ZrTiTa2N4 (Pmm2)

The starting structure is that of ZrN (P6_3/mmc), with 1/2 of the Zr replaced by Ta and 1/4 of the Zr replaced by Ti in one ordered arrangement.

Structure relaxed by r2SCAN in the program VASP. Relaxed separately: PBEsol (VASP) and the machine-learned potential PET-OMAD-S.

Computing times, on virtual CPUs of a shared Intel Xeon server
Method | k-points | One run
r2SCAN (VASP) | 13×7×8 | not given
r2SCAN (GPAW) | 13×7×8 | 7 min on 8 CPUs
PBEsol (VASP) | 13×7×8 | not given
SCAN (VASP) | 13×7×8 | not given
PET-OMAD-S | n/a | under 1 s on 1 CPU
One run is the wall time to compute the 8-atom cell from scratch, at fixed geometry with those k-points, plus any analysis of its bands, orbitals and charges, which differs between methods.

The density of states is a broadened average over interpolated bands, and can be 20% or more from the value at the Fermi level itself. The k-mesh alone can make changes of about 3% in the density of states, so its trend here is hardly resolved.

{"space_group": "Pmm2 (No. 25)", "abc_angstrom": [3.006, 5.461, 5.232], "angles": [90, 90, 90], "sites": [["N", "2g", 0, 0.2452, 0.9934], ["N", "2h", 0.5, 0.2416, 0.5076], ["Ti", "1c", 0.5, 0, 0.1598], ["Zr", "1b", 0, 0.5, 0.3335], ["Ta", "1a", 0, 0, 0.6707], ["Ta", "1d", 0.5, 0.5, 0.834]]}

At 0 K, PET-OMAD-S finds no imaginary vibration in a supercell of 64 atoms.

Property | r2SCAN | PBEsol | PET-OMAD-S
Formation energy (eV/atom) | −1.565 | −1.577 | −1.621
Volume per atom (Å³) | 10.74 | 10.52 | 10.48
Bulk modulus (GPa) | n/a | n/a | 275
Density of states at E_F (states/eV per atom) | 0.34 | 0.36 | n/a

It has no band gap in r2SCAN, and the states at the Fermi level are mainly Ta d and Ti d.